Relaxed structures: SrMg4La

One point defect at a time was put into SrMg4La: Mg interstitial; O interstitial. The perfect cell has 24 atoms. Its lattice was held, and the atoms relaxed.

SrMg4La (F-43m), relaxed in PBEsol (VASP):
{"group": "F-43m", "cell": {"a": 8.839}, "sites": [["La", "4d", 0.25, 0.25, 0.75], ["Mg", "16e", 0.1239, 0.1239, 0.3761], ["Sr", "4a", 0, 0, 0]]}

SrMg4La (F-43m), relaxed in r2SCAN+D3(BJ)-ATM (our DFT code):
{"group": "F-43m", "cell": {"a": 8.885}, "sites": [["La", "4d", 0.25, 0.25, 0.75], ["Mg", "16e", 0.1238, 0.1238, 0.3762], ["Sr", "4a", 0, 0, 0]]}

A neutral Mg interstitial in SrMg4La (F-43m), 24-atom cell, relaxed in r2SCAN (our DFT code):
25
Lattice="0 -8.9386 0 0 0 8.9386 -8.9386 0 0" pbc="T T T"
Sr -8.877 -0.096 0.117
Mg -7.654 -5.568 1.036
Mg -1.133 -3.36 0.999
Mg -5.578 -7.882 1.108
Mg -3.353 -1.096 1.173
La -6.608 -2.227 2.139
La -2.233 -6.79 2.362
Mg -5.505 -5.568 3.185
Mg -7.822 -7.868 3.353
Mg -1.101 -1.124 3.409
Mg -3.208 -3.429 3.494
Sr -8.545 -4.409 4.076
Sr -4.587 -0.096 4.408
Mg -3.789 -5.963 5.454
Mg -1.1 -7.534 5.569
Mg -5.469 -3.36 5.602
Mg -7.879 -1.124 5.57
Mg -1.737 -4.353 6.206
La -6.831 -6.79 6.702
La -2.333 -1.475 6.802
Mg -7.963 -3.429 7.677
Mg -5.642 -1.096 7.822
Mg -3.465 -7.62 7.934
Mg -0.984 -5.963 8.259
Sr -4.39 -4.391 8.86

A neutral Mg interstitial in SrMg4La (F-43m), 24-atom cell, relaxed in PBEsol (VASP):
25
Lattice="0 -8.8387 0 0 0 8.8387 -8.8387 0 0" pbc="T T T"
Sr -8.767 -0.115 0.124
Mg -7.567 -5.497 1.019
Mg -1.122 -3.332 0.975
Mg -5.532 -7.8 1.113
Mg -3.313 -1.082 1.161
La -6.538 -2.203 2.119
La -2.207 -6.724 2.321
Mg -5.438 -5.497 3.147
Mg -7.727 -7.783 3.307
Mg -3.169 -3.398 3.438
Mg -1.095 -1.119 3.38
Sr -8.456 -4.374 4.036
Sr -4.543 -0.115 4.348
Mg -3.724 -5.936 5.387
Mg -1.062 -7.442 5.481
Mg -5.394 -3.332 5.542
Mg -7.8 -1.119 5.515
Mg -1.742 -4.233 6.161
La -6.741 -6.724 6.627
La -2.319 -1.384 6.738
Mg -7.858 -3.398 7.589
Mg -5.58 -1.082 7.732
Mg -3.459 -7.51 7.879
Mg -0.968 -5.936 8.144
Sr -4.349 -4.325 8.768

A neutral Mg interstitial in SrMg4La (F-43m), 24-atom cell, relaxed in r2SCAN+D3(BJ)-ATM (our DFT code):
25
Lattice="0 -8.8845 0 0 0 8.8845 -8.8845 0 0" pbc="T T T"
Sr -8.825 -0.098 0.117
Mg -7.612 -5.54 1.025
Mg -1.129 -3.343 0.989
Mg -5.548 -7.836 1.106
Mg -3.334 -1.091 1.171
La -6.571 -2.216 2.129
La -2.214 -6.751 2.345
Mg -5.467 -5.54 3.17
Mg -7.773 -7.825 3.331
Mg -1.095 -1.126 3.393
Mg -3.189 -3.411 3.469
Sr -8.488 -4.387 4.045
Sr -4.559 -0.098 4.383
Mg -3.751 -5.927 5.429
Mg -1.087 -7.484 5.53
Mg -7.835 -1.126 5.538
Mg -5.431 -3.343 5.572
Mg -1.718 -4.294 6.161
La -6.787 -6.751 6.657
La -2.325 -1.444 6.767
Mg -7.911 -3.411 7.631
Mg -5.613 -1.091 7.776
Mg -3.454 -7.567 7.897
Mg -0.987 -5.927 8.193
Sr -4.369 -4.361 8.811

A neutral O interstitial in SrMg4La (F-43m), 24-atom cell, relaxed in r2SCAN (our DFT code):
25
Lattice="0 -8.9386 0 0 0 8.9386 -8.9386 0 0" pbc="T T T"
Sr -4.48 -4.479 0.01
Mg -5.574 -7.81 1.105
Mg -7.83 -5.554 1.081
Mg -3.352 -1.078 1.086
Mg -1.081 -3.358 1.169
La -2.232 -6.703 2.14
La -6.722 -2.219 2.253
Mg -3.431 -3.321 3.243
Mg -1.109 -1.119 3.344
Mg -7.829 -7.801 3.36
Mg -5.55 -5.554 3.36
Sr -4.447 -8.904 4.44
Sr -0.085 -4.532 4.554
Mg -1.066 -7.912 5.535
Mg -5.638 -3.358 5.55
Mg -3.319 -5.554 5.554
Mg -7.814 -1.119 5.579
O -1.824 -4.427 6.294
La -6.609 -6.703 6.702
La -2.231 -2.312 6.701
Mg -3.362 -7.814 7.832
Mg -1.085 -5.554 7.788
Mg -5.555 -1.078 7.822
Mg -7.712 -3.321 7.9
Sr -8.91 -8.904 8.916

A neutral O interstitial in SrMg4La (F-43m), 24-atom cell, relaxed in PBEsol (VASP):
25
Lattice="0 -8.8387 0 0 0 8.8387 -8.8387 0 0" pbc="T T T"
Sr -4.425 -4.432 0.006
Mg -5.512 -7.724 1.093
Mg -7.737 -5.501 1.073
Mg -3.314 -1.068 1.078
Mg -1.067 -3.323 1.153
La -2.207 -6.634 2.117
La -6.645 -2.198 2.226
Mg -3.389 -3.287 3.215
Mg -7.741 -7.716 3.321
Mg -5.492 -5.501 3.318
Mg -1.095 -1.105 3.307
Sr -4.401 -8.803 4.387
Sr -0.074 -4.48 4.493
Mg -1.061 -7.805 5.48
Mg -3.296 -5.506 5.486
Mg -5.573 -3.323 5.486
Mg -7.727 -1.105 5.514
O -1.801 -4.352 6.22
La -6.536 -6.634 6.627
La -2.211 -2.262 6.631
Mg -3.323 -7.719 7.743
Mg -1.067 -5.506 7.715
Mg -5.497 -1.068 7.733
Mg -7.635 -3.287 7.808
Sr -8.806 -8.803 8.821

A neutral O interstitial in SrMg4La (F-43m), 24-atom cell, relaxed in r2SCAN+D3(BJ)-ATM (our DFT code):
25
Lattice="0 -8.8845 0 0 0 8.8845 -8.8845 0 0" pbc="T T T"
Sr -4.447 -4.453 0.005
Mg -5.541 -7.763 1.099
Mg -7.78 -5.521 1.076
Mg -3.332 -1.074 1.08
Mg -1.074 -3.336 1.161
La -2.218 -6.665 2.128
La -6.681 -2.204 2.239
Mg -3.407 -3.301 3.226
Mg -7.781 -7.753 3.339
Mg -5.518 -5.521 3.337
Mg -1.103 -1.112 3.325
Sr -4.421 -8.85 4.414
Sr -0.082 -4.503 4.524
Mg -1.061 -7.861 5.503
Mg -3.303 -5.525 5.517
Mg -5.603 -3.336 5.517
Mg -7.768 -1.112 5.546
O -1.815 -4.402 6.257
La -6.57 -6.665 6.66
La -2.221 -2.286 6.663
Mg -1.075 -5.525 7.745
Mg -3.341 -7.768 7.783
Mg -7.668 -3.301 7.85
Mg -5.522 -1.074 7.774
Sr -8.856 -8.85 8.863
